Trigonal LaFeCrO4 from first principles

This crystal was modelled from LuFeCrO4 (R3m; itself made from LuFe2O4 by substitution) by replacing Lu by La.

How was it computed?
Structure relaxed by PBE in the program VASP. Relaxed separately: the machine-learned potential PET-OMat-S.

Computing times, on virtual CPUs of a shared server
Method | k-points | One run
PBE (VASP) | 12×12×12 | 3.4 min on 16 CPUs
PET-OMat-S | n/a | under 1 s on 1 CPU
One run is the wall time to compute the 7-atom cell from scratch, at fixed geometry with those k-points, plus any analysis of its bands, orbitals and charges, which differs between methods.

A machine-learned potential finds that this structure, once disturbed, distorts and gains at least 34 meV per atom. The density of states is a broadened average over interpolated bands, and can be 20% or more from the value at the Fermi level itself. PBE often misses the gap of magnetic compounds like this one. The spins were started parallel, and another order may lie lower.

Where are the atoms?
data_LaFeCrO4
_symmetry_space_group_name_H-M 'R3m'
_symmetry_Int_Tables_number 160
_cell_length_a 3.693
_cell_length_b 3.693
_cell_length_c 24.733
_cell_angle_alpha 90
_cell_angle_beta 90
_cell_angle_gamma 120
loop_
_atom_site_label
_atom_site_fract_x
_atom_site_fract_y
_atom_site_fract_z
O1 0 0 0.7112
O2 0 0 0.2891
O3 0 0 0.8726
O4 0 0 0.1293
Cr1 0 0 0.2102
Fe1 0 0 0.7883
La1 0 0 0.9993

What does the calculation predict?
Property | PBE | PET-OMat-S
Formation energy (eV/atom) | −2.066 | n/a
Spin moment per atom (μB) | 1.12 | n/a
Volume per atom (Å³) | 13.91 | 14.26
Bulk modulus (GPa) | n/a | 128
Density of states at E_F (states/eV per atom) | 0.53 | n/a

It has no band gap in PBE, and the states at the Fermi level are mainly Fe d and Cr d. In Quantum ESPRESSO, PBE gives a density of states at E_F of 0.46 states/eV per atom.

What is known of its stability?
At 0 K, PET-OMat-S finds it unstable, with imaginary vibration in a supercell of 28 atoms (down to 283i cm⁻¹).